KYHf2Te6 (Amm2)

KYHf2Te6 was modelled from KYHf2S6 (Cm; itself made from BaTiO3 by substitution) by replacing S by Te.

Structure relaxed by PBEsol in the program VASP. Relaxed separately: the machine-learned potential MACE-MPA-0.

Computing times, on virtual CPUs of a shared server
Method | k-points | One run
PBEsol (VASP) | 7×7×4 | 3.5 min on 4 CPUs
SCAN (VASP) | 7×7×4 | 5.5 min on 6 CPUs
MACE-MPA-0 | n/a | under 1 s on 1 CPU
One run is the wall time to compute the 10-atom cell from scratch, at fixed geometry with those k-points, plus any analysis of its bands, orbitals and charges, which differs between methods.

A machine-learned potential finds that this structure, once disturbed, distorts and gains at least 148 meV per atom. The density of states is a broadened average over interpolated bands, and can be 20% or more from the value at the Fermi level itself.

The crystal is orthorhombic (Amm2). Its primitive cell in extended XYZ format, in Å:
10
Lattice="4.0192 -3.9426 0.0082 4.0192 3.9426 0.0082 -0.0226 0 11.0395" pbc="T T T"
Te 2.383 2.138 2.482
Te 2.383 -2.138 2.482
Te 3.914 0 5.496
Te 2.37 2.138 8.503
Te 2.37 -2.138 8.503
Te 3.949 0 11.016
K 7.857 0 5.504
Y 6.895 0 11.022
Hf 4.206 0 2.768
Hf 4.195 0 8.225

Property | Method and value
Formation energy (eV/atom) | PBEsol gives −0.724, MACE-MPA-0 gives −0.808
Volume per atom (Å³) | PBEsol gives 34.99, MACE-MPA-0 gives 36.93
Density of states at E_F (states/eV per atom) | PBEsol gives 0.20

It has no band gap in PBEsol, and the states at the Fermi level are mainly Hf d and Te p.

At 0 K, MACE-MPA-0 finds it unstable, with imaginary vibration at the zone centre (down to 44i cm⁻¹).